Relaxed structures: Sn2GeSi

A uniaxial stress strained Sn2GeSi along [100]. Positive strain is tensile. Indices refer to the conventional cell of the ordered crystal (Cm). The atoms and the rest of the lattice relaxed, so that the only stress is the imposed one.

Sn2GeSi (Cm), -0.8% uniaxial strain along [100], relaxed in PBE (GPAW):
{"group": "Cm", "cell": {"a": 22.236, "b": 4.334, "c": 7.119, "beta": 90.01}, "sites": [["Ge", "2a", 0.0499, 0.5, 0.4269], ["Ge", "2a", 0.0508, 0.5, 0.0746], ["Ge", "2a", 0.222, 0, 0.4523], ["Si", "2a", 0.2847, 0.5, 0.9535], ["Si", "2a", 0.3865, 0.5, 0.0457], ["Si", "2a", 0.4479, 0, 0.5453], ["Sn", "2a", 0.1068, 0, 0.5519], ["Sn", "2a", 0.1085, 0, 0.9517], ["Sn", "2a", 0.2304, 0, 0.0771], ["Sn", "2a", 0.2774, 0.5, 0.584], ["Sn", "2a", 0.3942, 0.5, 0.4181], ["Sn", "2a", 0.441, 0, 0.9188]]}

Sn2GeSi (Cm), +0.8% uniaxial strain along [100], relaxed in PBE (GPAW):
{"group": "Cm", "cell": {"a": 22.594, "b": 4.315, "c": 7.102, "beta": 90.01}, "sites": [["Ge", "2a", 0.2785, 0.5, 0.5476], ["Ge", "2a", 0.4495, 0, 0.9259], ["Ge", "2a", 0.4506, 0, 0.5725], ["Si", "2a", 0.0516, 0.5, 0.4547], ["Si", "2a", 0.114, 0, 0.9543], ["Si", "2a", 0.2148, 0, 0.0466], ["Sn", "2a", 0.0587, 0.5, 0.0802], ["Sn", "2a", 0.1061, 0, 0.5808], ["Sn", "2a", 0.2223, 0, 0.4172], ["Sn", "2a", 0.2699, 0.5, 0.924], ["Sn", "2a", 0.3911, 0.5, 0.0476], ["Sn", "2a", 0.3929, 0.5, 0.4487]]}

Sn2GeSi (Cm), +1.6% uniaxial strain along [100], relaxed in PBE (GPAW):
{"group": "Cm", "cell": {"a": 22.774, "b": 4.307, "c": 7.093, "beta": 90.0}, "sites": [["Ge", "2a", 0.2787, 0.5, 0.5475], ["Ge", "2a", 0.4497, 0, 0.9262], ["Ge", "2a", 0.4508, 0, 0.5722], ["Si", "2a", 0.0514, 0.5, 0.4547], ["Si", "2a", 0.1142, 0, 0.9543], ["Si", "2a", 0.2146, 0, 0.0465], ["Sn", "2a", 0.0587, 0.5, 0.0797], ["Sn", "2a", 0.1062, 0, 0.5803], ["Sn", "2a", 0.2221, 0, 0.4178], ["Sn", "2a", 0.27, 0.5, 0.9246], ["Sn", "2a", 0.391, 0.5, 0.0472], ["Sn", "2a", 0.3927, 0.5, 0.449]]}

Sn2GeSi (Cm), +1.6% uniaxial strain along [100], other dimensions held, relaxed in PBE (GPAW):
{"group": "Cm", "cell": {"a": 22.774, "b": 4.324, "c": 7.111, "beta": 90.01}, "sites": [["Ge", "2a", 0.2786, 0.5, 0.5475], ["Ge", "2a", 0.4497, 0, 0.9261], ["Ge", "2a", 0.4507, 0, 0.5722], ["Si", "2a", 0.0515, 0.5, 0.4548], ["Si", "2a", 0.1141, 0, 0.9544], ["Si", "2a", 0.2146, 0, 0.0465], ["Sn", "2a", 0.0587, 0.5, 0.0797], ["Sn", "2a", 0.1061, 0, 0.5804], ["Sn", "2a", 0.2222, 0, 0.4177], ["Sn", "2a", 0.2699, 0.5, 0.9245], ["Sn", "2a", 0.3911, 0.5, 0.0472], ["Sn", "2a", 0.3928, 0.5, 0.449]]}
